Computed properties of LiLaTi2O6 (Cm)

LiLaTi2O6 was built from NaLaHf2O6 (Cm; itself made from BaTiO3 by substitution) by replacing Na by Li, then relaxing it anew from a structure of space group Cm, then replacing Hf by Ti.

Quantum ESPRESSO relaxed the cell in PBEsol, with PseudoDojo 0.4.1 norm-conserving PBEsol pseudopotentials, cutoffs of 90 Ry for the orbitals and 360 Ry for the density, and Gaussian smearing of 0.02 eV. A copy was also relaxed with the machine-learned potential MACE-MPA-0.

Computing times, on virtual CPUs of a shared server
Method | k-points | One run
PBEsol (Quantum ESPRESSO) | 6×6×3 | 3.2 min on 4 CPUs
r2SCAN (VASP) | 6×6×3 | not given
MACE-MPA-0 | n/a | under 1 s on 1 CPU
One run is the wall time to compute the 10-atom cell from scratch, at fixed geometry with those k-points, plus any analysis of its bands, orbitals and charges, which differs between methods.

A machine-learned potential finds that this structure, once disturbed, distorts and gains at least 37 meV per atom.

Property | PBEsol | MACE-MPA-0
Band gap (eV) | 2.26 | n/a
Formation energy (eV/atom) | −3.137 | −3.187
Volume per atom (Å³) | 11.57 | 12.11

In PBEsol the gap is indirect; the valence edge is mainly O p; the conduction edge is mainly Ti d.

A sample of this composition has been made, with a cell that fits P4/mmm (Zhang et al., 2020).

At 0 K, MACE-MPA-0 finds it unstable against strain.

The crystal is monoclinic (Cm). Its primitive cell in JSON:
{"lattice_angstrom": [[2.7392, -2.7079, -0.0258], [2.7392, 2.7079, -0.0258], [-0.1023, 0.0, 7.7974]], "species": ["O", "O", "O", "O", "O", "O", "Li", "La", "Ti", "Ti"], "fractional": [[0.0228, 0.5234, 0.2164], [0.5234, 0.0228, 0.2164], [0.5401, 0.5401, 0.4915], [0.0157, 0.5345, 0.749], [0.5345, 0.0157, 0.749], [0.524, 0.524, 0.9853], [0.8927, 0.8927, 0.5586], [0.0015, 0.0015, 0.0038], [0.5136, 0.5136, 0.261], [0.4896, 0.4896, 0.7401]]}